Relaxed structures: CaYAg2Ga4

A uniaxial stress strained CaYAg2Ga4 along [100]. Positive strain is tensile. Indices refer to the conventional cell of the ordered crystal (Amm2). The atoms and the rest of the lattice relaxed, so that the only stress is the imposed one.

CaYAg2Ga4 (Amm2), -1.5% uniaxial strain along [100], relaxed in r2SCAN (VASP):
{"group": "Amm2", "cell": {"a": 6.533, "b": 4.576, "c": 10.402}, "sites": [["Ag", "2a", 0, 0, 0.2928], ["Ag", "2b", 0.5, 0, 0.8923], ["Ca", "2a", 0, 0, 0.9976], ["Ga", "4c", 0.1969, 0, 0.7091], ["Ga", "4c", 0.3061, 0, 0.4726], ["Y", "2b", 0.5, 0, 0.1893]]}

CaYAg2Ga4 (Amm2), -1.5% uniaxial strain along [100], relaxed in PBEsol (VASP):
{"group": "Amm2", "cell": {"a": 6.476, "b": 4.531, "c": 10.304}, "sites": [["Ag", "2a", 0, 0, 0.2921], ["Ag", "2b", 0.5, 0, 0.8927], ["Ca", "2a", 0, 0, 0.9984], ["Ga", "4c", 0.1986, 0, 0.7109], ["Ga", "4c", 0.3042, 0, 0.4713], ["Y", "2b", 0.5, 0, 0.1879]]}

CaYAg2Ga4 (Amm2), -3% uniaxial strain along [100], relaxed in r2SCAN (VASP):
{"group": "Amm2", "cell": {"a": 6.433, "b": 4.6, "c": 10.436}, "sites": [["Ag", "2a", 0, 0, 0.2922], ["Ag", "2b", 0.5, 0, 0.8932], ["Ca", "2a", 0, 0, 0.9971], ["Ga", "4c", 0.1981, 0, 0.7087], ["Ga", "4c", 0.3046, 0, 0.4727], ["Y", "2b", 0.5, 0, 0.19]]}

CaYAg2Ga4 (Amm2), -3% uniaxial strain along [100], relaxed in PBEsol (VASP):
{"group": "Amm2", "cell": {"a": 6.377, "b": 4.555, "c": 10.338}, "sites": [["Ag", "2a", 0, 0, 0.2912], ["Ag", "2b", 0.5, 0, 0.8938], ["Ca", "2a", 0, 0, 0.9978], ["Ga", "4c", 0.1998, 0, 0.7105], ["Ga", "4c", 0.3029, 0, 0.4715], ["Y", "2b", 0.5, 0, 0.1887]]}

CaYAg2Ga4 (Amm2), -4.5% uniaxial strain along [100], relaxed in r2SCAN (VASP):
{"group": "Amm2", "cell": {"a": 6.334, "b": 4.625, "c": 10.47}, "sites": [["Ag", "2a", 0, 0, 0.2913], ["Ag", "2b", 0.5, 0, 0.8943], ["Ca", "2a", 0, 0, 0.9963], ["Ga", "4c", 0.1994, 0, 0.7084], ["Ga", "4c", 0.3033, 0, 0.4729], ["Y", "2b", 0.5, 0, 0.1909]]}

CaYAg2Ga4 (Amm2), -4.5% uniaxial strain along [100], relaxed in PBEsol (VASP):
{"group": "Amm2", "cell": {"a": 6.278, "b": 4.582, "c": 10.371}, "sites": [["Ag", "2a", 0, 0, 0.2902], ["Ag", "2b", 0.5, 0, 0.8949], ["Ca", "2a", 0, 0, 0.9971], ["Ga", "4c", 0.2011, 0, 0.7101], ["Ga", "4c", 0.3013, 0, 0.4717], ["Y", "2b", 0.5, 0, 0.1895]]}

CaYAg2Ga4 (Amm2), -4.5% uniaxial strain along [100], other dimensions held, relaxed in r2SCAN (VASP):
{"group": "Amm2", "cell": {"a": 6.334, "b": 4.554, "c": 10.371}, "sites": [["Ag", "2a", 0, 0, 0.2919], ["Ag", "2b", 0.5, 0, 0.8934], ["Ca", "2a", 0, 0, 0.9976], ["Ga", "4c", 0.1988, 0, 0.7091], ["Ga", "4c", 0.3036, 0, 0.4728], ["Y", "2b", 0.5, 0, 0.1889]]}

CaYAg2Ga4 (Amm2), -4.5% uniaxial strain along [100], other dimensions held, relaxed in PBEsol (VASP):
{"group": "Amm2", "cell": {"a": 6.278, "b": 4.508, "c": 10.273}, "sites": [["Ag", "2a", 0, 0, 0.2909], ["Ag", "2b", 0.5, 0, 0.8941], ["Ca", "2a", 0, 0, 0.9983], ["Ga", "4c", 0.2004, 0, 0.7106], ["Ga", "4c", 0.3017, 0, 0.4717], ["Y", "2b", 0.5, 0, 0.1877]]}
